Relaxed structures: In4AlP4Sb

Films of In4AlP4Sb with (11-20) faces were cut to different thicknesses. Each has the bulk's composition, and bare surfaces. Indices refer to the conventional cell of the ordered crystal (R3m). The in-plane lattice was held at the bulk's, and all atoms relaxed.

The (11-20) surface of In4AlP4Sb (Cm), 4.2 Å film, relaxed in r2SCAN:
20
Lattice="17.4272 0.0088 0 -1.0087 7.1965 0 0 0 15.0905" pbc="T T F"
Sb 7.318 4.425 5.856
P 11.499 0.317 6.301
P 14.58 3.182 6.304
P 0.266 6.017 6.349
P 4.073 1.45 6.592
In 9.695 5.259 7.138
In 13.749 0.987 7.226
In 16.831 3.836 7.228
In 6.371 2.208 7.311
Al 2.32 6.547 7.296
Al 2.824 2.948 7.795
In 5.866 5.807 7.78
In 17.335 0.237 7.863
In 13.245 4.586 7.864
In 10.199 1.661 7.952
P 3.568 5.049 8.498
P 0.771 2.419 8.742
P 10.995 3.915 8.79
P 14.075 6.78 8.787
Sb 7.823 0.827 9.235

The (11-20) surface of In4AlP4Sb (Cm), 4.2 Å film, relaxed in PBEsol:
20
Lattice="17.3423 0.0034 0 -1.006 7.1686 0 0 0 15.0905" pbc="T T F"
Sb 7.283 4.411 5.864
P 11.447 0.31 6.292
P 14.512 3.16 6.294
P 0.265 5.982 6.332
P 4.054 1.444 6.551
In 13.682 0.98 7.241
In 16.75 3.807 7.241
In 9.64 5.244 7.162
In 6.329 2.209 7.32
Al 2.307 6.523 7.311
In 17.253 0.223 7.85
Al 2.81 2.939 7.78
In 13.179 4.565 7.849
In 5.826 5.793 7.77
In 10.143 1.66 7.929
P 3.551 5.028 8.54
P 0.768 2.397 8.758
P 10.944 3.894 8.799
P 14.009 6.744 8.796
Sb 7.786 0.827 9.226

The (11-20) surface of In4AlP4Sb (Cm), 6.3 Å film, relaxed in r2SCAN:
30
Lattice="17.4272 0.0088 0 -1.0087 7.1965 0 0 0 17.181" pbc="T T F"
Sb 7.063 4.772 5.94
P 11.46 0.395 6.284
P 14.452 3.303 6.292
P 0.162 6.153 6.322
P 3.798 1.657 6.533
In 6.242 2.229 6.72
In 13.858 0.916 6.842
In 16.857 3.811 6.848
In 9.733 5.217 6.805
Al 2.315 6.61 7.043
Sb 7.842 0.905 8.591
In 10.659 1.29 8.591
P 0.704 2.423 8.591
Al 3.073 2.678 8.591
P 11.008 3.863 8.591
In 13.59 4.201 8.591
P 3.463 5.166 8.591
In 6.078 5.406 8.591
P 14.124 6.735 8.591
In -0.75 7.084 8.591
Al 2.315 6.61 10.138
In 13.858 0.916 10.339
In 16.857 3.811 10.333
In 9.733 5.217 10.376
In 6.242 2.229 10.461
P 3.798 1.657 10.648
P 11.46 0.395 10.897
P 14.452 3.303 10.889
P 0.162 6.153 10.859
Sb 7.063 4.772 11.241

The (11-20) surface of In4AlP4Sb (Cm), 6.3 Å film, relaxed in PBEsol:
30
Lattice="17.3423 0.0034 0 -1.006 7.1686 0 0 0 17.181" pbc="T T F"
Sb 7.027 4.757 5.955
P 11.401 0.396 6.282
P 14.369 3.295 6.291
P 0.146 6.141 6.315
P 3.772 1.658 6.518
In 6.213 2.221 6.75
In 9.682 5.2 6.83
In 13.791 0.913 6.865
In 16.765 3.8 6.869
Al 2.298 6.587 7.064
Sb 7.816 0.874 8.591
In 10.624 1.268 8.591
P 0.702 2.413 8.591
Al 3.074 2.652 8.591
P 10.958 3.834 8.591
In 13.53 4.17 8.591
P 3.449 5.127 8.591
In 6.046 5.352 8.591
P 14.063 6.697 8.591
In -0.734 7.052 8.591
Al 2.298 6.587 10.117
In 13.791 0.913 10.316
In 16.765 3.8 10.312
In 6.213 2.221 10.431
In 9.682 5.2 10.351
P 3.772 1.658 10.663
P 11.401 0.396 10.899
P 14.369 3.295 10.891
P 0.146 6.141 10.866
Sb 7.027 4.757 11.226

The (11-20) surface of In4AlP4Sb (Cm), 8.4 Å film, relaxed in r2SCAN:
40
Lattice="17.4272 0.0088 0 -1.0087 7.1965 0 0 0 19.2715" pbc="T T F"
Sb 7.102 4.728 5.727
P 11.424 0.417 6.284
P 14.509 3.286 6.277
P 0.151 6.151 6.326
P 3.799 1.656 6.626
In 6.227 2.316 6.815
In 9.658 5.265 6.884
In 13.789 0.968 6.971
In 16.866 3.839 7.003
Al 2.251 6.631 7.186
In 5.98 5.519 8.234
In 13.537 4.278 8.429
In 10.542 1.386 8.48
In -0.857 7.151 8.458
Al 3.068 2.735 8.598
P 10.986 3.923 8.599
P 3.436 5.199 8.641
Sb 7.752 0.959 8.678
P 0.706 2.45 8.693
P 14.041 6.789 8.666
P 3.941 1.601 10.631
P 14.545 3.191 10.605
Sb 7.247 4.557 10.594
P 0.202 6.048 10.579
P 11.491 0.324 10.673
Al 2.564 6.333 10.673
In 14.041 0.679 10.843
In -0.352 3.553 10.813
In 10.038 4.984 10.792
In 6.484 1.921 11.038
Al 2.756 3.033 12.086
In 17.37 0.241 12.268
In 13.284 4.567 12.3
In 10.162 1.667 12.388
In 5.723 5.914 12.457
P 3.294 5.254 12.645
P 0.655 2.553 12.945
P 10.92 4.016 12.987
P 14.005 6.885 12.995
Sb 7.606 1.13 13.545

The (11-20) surface of In4AlP4Sb (Cm), 8.4 Å film, relaxed in PBEsol:
40
Lattice="17.3423 0.0034 0 -1.006 7.1686 0 0 0 19.2715" pbc="T T F"
Sb 7.076 4.694 5.729
P 11.359 0.419 6.292
P 14.437 3.273 6.281
P 0.135 6.136 6.326
P 3.777 1.654 6.614
In 6.2 2.31 6.866
In 9.6 5.25 6.918
In 13.713 0.969 7.005
In 16.779 3.829 7.037
Al 2.226 6.612 7.226
In 5.948 5.492 8.209
In 13.472 4.253 8.432
In 10.493 1.375 8.489
In -0.855 7.124 8.463
Al 3.07 2.714 8.603
P 10.934 3.901 8.607
Sb 7.717 0.941 8.717
P 0.709 2.439 8.706
P 3.428 5.165 8.652
P 13.97 6.755 8.678
P 3.931 1.581 10.619
P 14.473 3.17 10.593
Sb 7.214 4.525 10.555
P 0.206 6.023 10.565
P 11.437 0.316 10.664
Al 2.567 6.299 10.669
In 13.975 0.669 10.839
In -0.352 3.54 10.809
In 9.99 4.959 10.783
In 6.451 1.907 11.062
Al 2.729 3.027 12.046
In 17.282 0.244 12.234
In 13.21 4.553 12.267
In 10.103 1.666 12.354
In 5.697 5.894 12.406
P 3.274 5.238 12.658
P 0.638 2.552 12.946
P 10.856 4.003 12.98
P 13.934 6.857 12.99
Sb 7.579 1.11 13.543
